Relaxed structures from a DFT study of Y on Cd's site in CdSe (P63mc)

They can include metastable forms and reference structures, such as a clean host or a free molecule. Learned potentials proposed many of the starting structures, and made any amorphous part.

A periodic cell (Cd23Se24Y, charge +1), relaxed in r2SCAN+rVV10:
48
Lattice="8.6326 0 -7.0431 -4.3163 7.476 -7.0431 4.3163 7.476 7.0431" pbc="T T T"
Cd 4.314 4.977 -10.554
Cd 2.128 8.705 -10.541
Se 4.317 4.98 -7.915
Se 2.172 8.716 -7.913
Se 6.474 8.742 -7.91
Cd 2.159 6.227 -7.038
Cd 6.422 6.273 -7.017
Cd 0.058 9.986 -7.019
Cd 4.315 9.972 -7.029
Cd 8.638 9.968 -7.031
Cd 6.466 13.643 -7.017
Se 4.326 2.501 -4.398
Se 8.64 2.49 -4.359
Se -2.171 6.228 -4.4
Se 2.166 6.245 -4.398
Se 6.473 6.229 -4.386
Se 0.004 9.967 -4.389
Se 4.319 9.968 -4.395
Se 8.62 9.968 -4.392
Se 6.479 13.705 -4.388
Cd 0.006 5.008 -3.579
Cd 4.311 4.994 -3.518
Cd 8.633 5.023 -3.486
Cd -2.115 8.696 -3.492
Cd 2.167 8.732 -3.518
Cd 6.465 8.724 -3.519
Cd 0.007 12.456 -3.517
Cd 4.322 12.453 -3.521
Se 2.228 1.205 -0.897
Se 4.309 4.98 -0.88
Se 8.617 4.979 -0.864
Se -0.007 5.072 -0.903
Se 2.163 8.74 -0.874
Se 6.453 8.707 -0.875
Se 10.716 8.673 -0.902
Se 4.336 12.448 -0.877
Se -0.001 12.457 -0.877
Y -0.005 2.498 -0.036
Cd 6.46 6.226 0.007
Cd 2.197 6.275 0.013
Cd 4.318 9.969 0.015
Cd 8.57 9.975 0.01
Cd 2.174 13.642 0.007
Se 2.162 6.214 2.646
Se 6.478 6.211 2.647
Se 4.32 9.967 2.673
Cd 2.141 8.713 3.462
Cd 6.495 8.701 3.468

A periodic cell (Cd47Se48Y, charge +1), relaxed in r2SCAN+rVV10:
96
Lattice="0 0 14.0861 12.9489 7.476 0 0 14.9521 0" pbc="T T T"
Cd 6.468 6.226 0.011
Cd 2.205 6.289 0.02
Cd 4.314 9.968 0.011
Cd 8.554 9.98 0.019
Cd 2.181 13.631 0.018
Cd 6.478 13.703 0.011
Cd 10.735 13.763 0.025
Cd 8.63 17.445 0.011
Cd 12.945 17.448 0.012
Cd 4.391 17.46 0.023
Cd 10.767 21.109 0.025
Se 6.477 6.231 2.648
Se -0.001 9.964 2.649
Se 4.316 9.967 2.648
Se 6.471 13.708 2.649
Se 8.632 17.445 2.649
Se 0.002 2.493 2.677
Se 4.319 2.496 2.657
Se 2.16 6.229 2.654
Se 8.632 9.971 2.654
Se 2.156 13.703 2.653
Se 10.786 13.705 2.658
Se 10.794 21.18 2.658
Cd 4.325 4.991 3.532
Cd 8.627 4.979 3.529
Cd 2.159 8.729 3.527
Cd 6.468 8.719 3.528
Cd 0.001 12.448 3.533
Cd 4.321 12.454 3.527
Cd 8.621 12.464 3.533
Cd 6.482 16.196 3.53
Cd 10.788 16.206 3.529
Cd 0 5.029 3.566
Cd 10.753 8.702 3.561
Cd 2.199 16.174 3.562
Se 2.156 1.246 6.195
Se 0 4.981 6.198
Se 4.317 4.984 6.17
Se 8.63 4.983 6.167
Se 2.157 8.725 6.166
Se 6.473 8.719 6.166
Se 10.794 8.724 6.194
Se 0 12.458 6.17
Se 4.319 12.459 6.166
Se 8.631 12.46 6.17
Se 6.477 16.196 6.168
Se 10.79 16.201 6.168
Cd 2.169 6.24 7.039
Cd 6.475 6.229 7.04
Cd 0 9.966 7.04
Cd 4.317 9.967 7.035
Cd 8.621 9.971 7.038
Cd 2.162 13.692 7.038
Cd 6.474 13.706 7.04
Cd 10.78 13.715 7.038
Cd 4.329 17.447 7.038
Cd 8.632 17.445 7.04
Cd 10.788 21.169 7.036
Cd 0.001 2.491 7.072
Se 0.001 2.493 9.738
Se 4.332 2.501 9.685
Se 2.176 6.241 9.685
Se 6.477 6.23 9.684
Se -0.001 9.964 9.684
Se 4.317 9.967 9.679
Se 8.615 9.977 9.684
Se 2.159 13.684 9.684
Se 6.472 13.708 9.684
Se 10.774 13.716 9.684
Se 8.632 17.445 9.683
Se 10.791 21.164 9.683
Cd 0.001 5.025 10.5
Cd 10.757 8.703 10.499
Cd 2.192 16.176 10.501
Cd 4.326 4.988 10.561
Cd 2.16 8.734 10.555
Cd 6.464 8.717 10.554
Cd 4.325 12.452 10.555
Cd 8.623 12.465 10.561
Cd 6.484 16.195 10.556
Cd 10.788 16.207 10.557
Cd 8.626 19.93 10.557
Cd 12.947 19.923 10.559
Se 4.309 4.981 13.209
Se 8.61 4.974 13.202
Se 2.155 8.749 13.201
Se 6.449 8.706 13.2
Se 10.712 8.676 13.189
Se 4.338 12.448 13.201
Se 8.635 12.455 13.209
Se 12.945 12.552 13.188
Se 2.235 16.153 13.19
Se 6.494 16.184 13.202
Se 10.789 16.223 13.203
Se 12.947 19.941 13.208
Y 12.947 9.972 14.039

A periodic cell (Cd23Se24Y, charge +1), relaxed in HSE06:
48
Lattice="8.6326 0 -7.0431 -4.3163 7.476 -7.0431 4.3163 7.476 7.0431" pbc="T T T"
Cd 4.314 4.977 -10.554
Cd 2.128 8.705 -10.541
Se 4.317 4.98 -7.915
Se 2.172 8.716 -7.913
Se 6.474 8.742 -7.91
Cd 2.159 6.227 -7.038
Cd 6.422 6.273 -7.017
Cd 0.058 9.986 -7.019
Cd 4.315 9.972 -7.029
Cd 8.638 9.968 -7.031
Cd 6.466 13.643 -7.017
Se 4.326 2.501 -4.398
Se 8.64 2.49 -4.359
Se -2.171 6.228 -4.4
Se 2.166 6.245 -4.398
Se 6.473 6.229 -4.386
Se 0.004 9.967 -4.389
Se 4.319 9.968 -4.395
Se 8.62 9.968 -4.392
Se 6.479 13.705 -4.388
Cd 0.006 5.008 -3.579
Cd 4.311 4.994 -3.518
Cd 8.633 5.023 -3.486
Cd -2.115 8.696 -3.492
Cd 2.167 8.732 -3.518
Cd 6.465 8.724 -3.519
Cd 0.007 12.456 -3.517
Cd 4.322 12.453 -3.521
Se 2.228 1.205 -0.897
Se 4.309 4.98 -0.88
Se 8.617 4.979 -0.864
Se -0.007 5.072 -0.903
Se 2.163 8.74 -0.874
Se 6.453 8.707 -0.875
Se 10.716 8.673 -0.902
Se 4.336 12.448 -0.877
Se -0.001 12.457 -0.877
Y -0.005 2.498 -0.036
Cd 6.46 6.226 0.007
Cd 2.197 6.275 0.013
Cd 4.318 9.969 0.015
Cd 8.57 9.975 0.01
Cd 2.174 13.642 0.007
Se 2.162 6.214 2.646
Se 6.478 6.211 2.647
Se 4.32 9.967 2.673
Cd 2.141 8.713 3.462
Cd 6.495 8.701 3.468

A periodic cell (Cd23Se24Y, net moment 1 μB), relaxed in HSE06:
48
Lattice="8.6326 0 -7.0431 -4.3163 7.476 -7.0431 4.3163 7.476 7.0431" pbc="T T T"
Cd 4.317 4.979 -10.547
Cd 2.13 8.698 -10.54
Se 4.315 4.98 -7.909
Se 2.176 8.717 -7.913
Se 6.479 8.743 -7.917
Cd 2.158 6.228 -7.031
Cd 6.419 6.278 -7.015
Cd 0.057 9.98 -7.007
Cd 4.321 9.971 -7.026
Cd 8.639 9.971 -7.023
Cd 6.451 13.639 -7.013
Se 4.331 2.501 -4.393
Se 8.64 2.483 -4.387
Se -2.171 6.232 -4.39
Se 2.168 6.248 -4.393
Se 6.47 6.226 -4.388
Se 0.011 9.974 -4.38
Se 4.322 9.966 -4.392
Se 8.624 9.968 -4.385
Se 6.484 13.701 -4.388
Cd 0.007 5.013 -3.572
Cd 4.309 4.992 -3.511
Cd 8.631 5.019 -3.504
Cd -2.115 8.707 -3.499
Cd 2.17 8.734 -3.502
Cd 6.468 8.722 -3.516
Cd 0.013 12.463 -3.502
Cd 4.329 12.451 -3.514
Se 2.237 1.193 -0.888
Se 4.306 4.971 -0.871
Se 8.607 4.973 -0.88
Se -0.008 5.076 -0.894
Se 2.16 8.732 -0.859
Se 6.446 8.699 -0.872
Se 10.708 8.676 -0.886
Se 4.336 12.445 -0.869
Se -0.007 12.46 -0.865
Y 0.002 2.496 -0.059
Cd 6.455 6.22 0.022
Cd 2.199 6.267 0.031
Cd 4.315 9.968 0.026
Cd 8.552 9.979 0.021
Cd 2.172 13.631 0.023
Se 2.168 6.216 2.662
Se 6.486 6.213 2.659
Se 4.321 9.969 2.687
Cd 2.14 8.713 3.484
Cd 6.5 8.706 3.479

A periodic cell (Cd23Se24Y, charge +1), relaxed in DD-RSH-CAM:
48
Lattice="8.6326 0 -7.0431 -4.3163 7.476 -7.0431 4.3163 7.476 7.0431" pbc="T T T"
Cd 4.315 4.978 -10.554
Cd 2.129 8.703 -10.542
Se 4.319 4.976 -7.914
Se 2.172 8.712 -7.916
Se 6.472 8.741 -7.914
Cd 2.162 6.224 -7.037
Cd 6.42 6.276 -7.019
Cd 0.06 9.982 -7.021
Cd 4.314 9.968 -7.03
Cd 8.633 9.97 -7.032
Cd 6.458 13.638 -7.019
Se 4.332 2.507 -4.399
Se 8.64 2.493 -4.376
Se -2.172 6.234 -4.4
Se 2.171 6.247 -4.396
Se 6.477 6.229 -4.39
Se 0.004 9.971 -4.391
Se 4.322 9.972 -4.394
Se 8.622 9.971 -4.391
Se 6.484 13.709 -4.39
Cd 0.008 5.014 -3.581
Cd 4.315 4.995 -3.517
Cd 8.633 5.025 -3.493
Cd -2.114 8.701 -3.496
Cd 2.17 8.735 -3.516
Cd 6.468 8.723 -3.517
Cd 0.011 12.458 -3.514
Cd 4.327 12.454 -3.519
Se 2.219 1.208 -0.894
Se 4.302 4.973 -0.876
Se 8.61 4.975 -0.868
Se -0.009 5.06 -0.897
Se 2.158 8.742 -0.869
Se 6.448 8.705 -0.871
Se 10.72 8.676 -0.898
Se 4.334 12.447 -0.872
Se -0.005 12.461 -0.872
Y -0.009 2.49 -0.049
Cd 6.456 6.221 0.007
Cd 2.199 6.275 0.01
Cd 4.316 9.967 0.023
Cd 8.563 9.975 0.009
Cd 2.174 13.638 0.007
Se 2.165 6.212 2.644
Se 6.481 6.215 2.649
Se 4.322 9.969 2.689
Cd 2.139 8.71 3.462
Cd 6.504 8.704 3.465

A periodic cell (Cd23Se24Y, net moment 1 μB), relaxed in DD-RSH-CAM:
48
Lattice="8.6326 0 -7.0431 -4.3163 7.476 -7.0431 4.3163 7.476 7.0431" pbc="T T T"
Cd 4.317 4.977 -10.548
Cd 2.133 8.701 -10.542
Se 4.314 4.976 -7.91
Se 2.174 8.711 -7.916
Se 6.473 8.743 -7.918
Cd 2.158 6.227 -7.031
Cd 6.414 6.28 -7.017
Cd 0.063 9.978 -7.01
Cd 4.315 9.968 -7.026
Cd 8.633 9.969 -7.025
Cd 6.446 13.634 -7.016
Se 4.333 2.507 -4.391
Se 8.638 2.489 -4.407
Se -2.169 6.236 -4.389
Se 6.475 6.23 -4.39
Se 2.173 6.25 -4.39
Se 0.012 9.976 -4.381
Se 4.324 9.97 -4.392
Se 8.625 9.969 -4.384
Se 6.484 13.704 -4.387
Cd 0.012 5.016 -3.572
Cd 4.315 4.996 -3.509
Cd 8.631 5.018 -3.503
Cd -2.115 8.712 -3.501
Cd 2.174 8.736 -3.503
Cd 6.469 8.723 -3.511
Cd 0.019 12.463 -3.503
Cd 4.331 12.451 -3.508
Se 2.225 1.199 -0.884
Se 4.298 4.968 -0.87
Se 8.604 4.97 -0.877
Se -0.011 5.062 -0.888
Se 2.157 8.735 -0.859
Se 6.444 8.697 -0.867
Se 10.716 8.68 -0.879
Se 4.334 12.441 -0.864
Se -0.01 12.459 -0.864
Y -0.001 2.489 -0.076
Cd 6.453 6.214 0.016
Cd 2.2 6.27 0.028
Cd 4.315 9.963 0.036
Cd 8.549 9.977 0.02
Cd 2.172 13.628 0.02
Se 2.169 6.217 2.662
Se 6.49 6.216 2.656
Se 4.326 9.969 2.702
Cd 2.142 8.715 3.483
Cd 6.507 8.705 3.477
